Hf3ZrO2 (C2/m)

This crystal was derived from Zr2O (Pnnm) by replacing 75% of the Zr by Hf in an ordered pattern.

The DFT code relaxed the cell in r2SCAN, with the DFT code's soft PAW datasets, plane waves to 500 eV, Gaussian smearing of 0.1 eV. A copy was also relaxed with PBEsol and the machine-learned potential MACE-MPA-0.

Computing times, on virtual CPUs of a shared AMD EPYC server
Method | k-points | One run
r2SCAN | 7×7×7 | 2.5 min on 2 CPUs
PBEsol | 7×7×7 | 2.4 min on 1 CPU
r2SCAN+rVV10 | 7×7×7 | 60 s on 2 CPUs
MACE-MPA-0 | n/a | under 1 s on 1 CPU
One run is the wall time to compute the 12-atom cell from scratch, at fixed geometry with those k-points, plus any analysis of its bands, orbitals and charges, which differs between methods.

The density of states is a broadened average over interpolated bands, and can be 20% or more from the value at the Fermi level itself.

data_Hf3ZrO2
_symmetry_space_group_name_H-M 'C2/m'
_symmetry_Int_Tables_number 12
_cell_length_a 10.192
_cell_length_b 6.344
_cell_length_c 7.645
_cell_angle_alpha 90
_cell_angle_beta 131.59
_cell_angle_gamma 90
loop_
_atom_site_label
_atom_site_fract_x
_atom_site_fract_y
_atom_site_fract_z
O1 0 0.2454 0
O2 0 0.5 0.5
O3 0 0 0.5
Hf1 0.0518 0.2495 0.3403
Hf2 0.2109 0 0.1611
Zr1 0.7105 0 0.158

At 0 K, PBEsol finds no imaginary vibration at the zone centre.

Formation energy (eV/atom): r2SCAN gives −1.903, PBEsol gives −1.844, MACE-MPA-0 gives −1.851
Volume per atom (Å³): r2SCAN gives 15.40, PBEsol gives 15.08, MACE-MPA-0 gives 15.46
Bulk modulus (GPa): r2SCAN gives 178, PBEsol gives 180, MACE-MPA-0 gives 199
Density of states within 0.4 eV of E_F (states/eV per atom): r2SCAN gives 0.35, PBEsol gives 0.41
Shear modulus (GPa): r2SCAN gives 116, PBEsol gives 113, MACE-MPA-0 gives 84
Debye temperature from elasticity (K): r2SCAN gives 415, PBEsol gives 409, MACE-MPA-0 gives 358

It has no band gap in r2SCAN, and the states at the Fermi level are mainly Hf d and Zr d.